Relaxed structures: TaMoSe4

One point defect at a time was put into TaMoSe4: Se vacancy (next to 3 Ta); Mo vacancy; Se-on-Mo antisite. The perfect cell has 24 atoms. Its lattice was held, and the atoms relaxed.

A neutral Se vacancy (next to 3 Ta) in TaMoSe4 (P-6m2), 24-atom cell, relaxed in PBE+D3(BJ) (VASP):
{"group": "P3m1", "cell": {"a": 6.707, "c": 12.653}, "sites": [["Mo", "1a", 0, 0, 0.5009], ["Mo", "3d", 0.0002, 0.5001, 0.5002], ["Se", "1a", 0, 0, 0.8546], ["Se", "1b", "1/3", "2/3", 0.3697], ["Se", "1b", "1/3", "2/3", 0.6305], ["Se", "3d", 0.3325, 0.1663, 0.37], ["Se", "3d", 0.3341, 0.167, 0.6304], ["Se", "3d", 0.5013, 0.0027, 0.1329], ["Se", "3d", 0.5031, 0.0062, 0.8693], ["Ta", "1b", "1/3", "2/3", 0.9991], ["Ta", "3d", 0.3099, 0.1549, 0.0006]]}

A neutral Se-on-Mo antisite in TaMoSe4 (P-6m2), 24-atom cell, relaxed in PBE+D3(BJ) (VASP):
{"group": "Amm2", "cell": {"a": 12.653, "b": 6.707, "c": 11.617}, "sites": [["Mo", "2a", 0, 0, 0.3284], ["Mo", "4d", 0, 0.2399, 0.5776], ["Se", "2a", 0, 0, 0.8979], ["Se", "4c", 0.1291, 0, 0.6617], ["Se", "4c", 0.1293, 0, 0.1621], ["Se", "4c", 0.3656, 0, 0.8337], ["Se", "4c", 0.3662, 0, 0.3337], ["Se", "8f", 0.1378, 0.2274, 0.415], ["Se", "8f", 0.3642, 0.2497, 0.5844], ["Ta", "2b", 0.5, 0, 0.1659], ["Ta", "2b", 0.5, 0, 0.6663], ["Ta", "4e", 0.5, 0.2482, 0.9188]]}
